Hexagonal YAg2 from first principles

This crystal was built from YGa2 (P6/mmm) by replacing Ga by Ag.

PBEsol: plane-wave DFT (VASP), gave the structure
MACE-MPA-0: machine-learned potential, relaxed for itself
r2SCAN: meta-GGA DFT (VASP), relaxed for itself

Computing times, on virtual CPUs of a shared server
Method | k-points | One run
PBEsol (VASP) | 10×10×9 | 36 s on 1 CPU
r2SCAN (VASP) | 10×10×9 | 2.3 min on 1 CPU
MACE-MPA-0 | n/a | under 1 s on 1 CPU
One run is the wall time to compute the 3-atom cell from scratch, at fixed geometry with those k-points, plus any analysis of its bands, orbitals and charges, which differs between methods.

The cell's proportions changed by 38% as it relaxed. A machine-learned potential finds that this structure, once disturbed, distorts and gains at least 13 meV per atom. The density of states is a broadened average over interpolated bands, and can be 20% or more from the value at the Fermi level itself. The Fermi velocity is from interpolated bands, which at times puts it 10 to 20% too low.

The crystal is hexagonal, P6/mmm (No. 191), with a = 4.693 Å, c = 3.298 Å. Its sites are Ag 2d (1/3, 2/3, 1/2); Y 1a (0, 0, 0).

Property | Method and value
Formation energy (eV/atom) | PBEsol gives −0.279, MACE-MPA-0 gives −0.280
Volume per atom (Å³) | PBEsol gives 20.97, MACE-MPA-0 gives 22.52, r2SCAN gives 21.88
Bulk modulus (GPa) | PBEsol gives 77, MACE-MPA-0 gives 56
Density of states at E_F (states/eV per atom) | PBEsol gives 0.71, r2SCAN gives 0.65
Shear modulus (GPa) | PBEsol gives 24, MACE-MPA-0 gives 17
Debye temperature from elasticity (K) | PBEsol gives 208, MACE-MPA-0 gives 181
Highest phonon at Γ (cm⁻¹) | PBEsol gives 171, MACE-MPA-0 gives 158, r2SCAN gives 165
Mean Fermi velocity (10⁵ m/s) | PBEsol gives 5.0, r2SCAN gives 5.4

It has no band gap in PBEsol, and the states at the Fermi level are mainly Y d and Ag p.

At 0 K, PBEsol finds no imaginary vibration at the zone centre, though MACE-MPA-0 finds it unstable, with imaginary vibration in a supercell of 48 atoms (down to 49i cm⁻¹).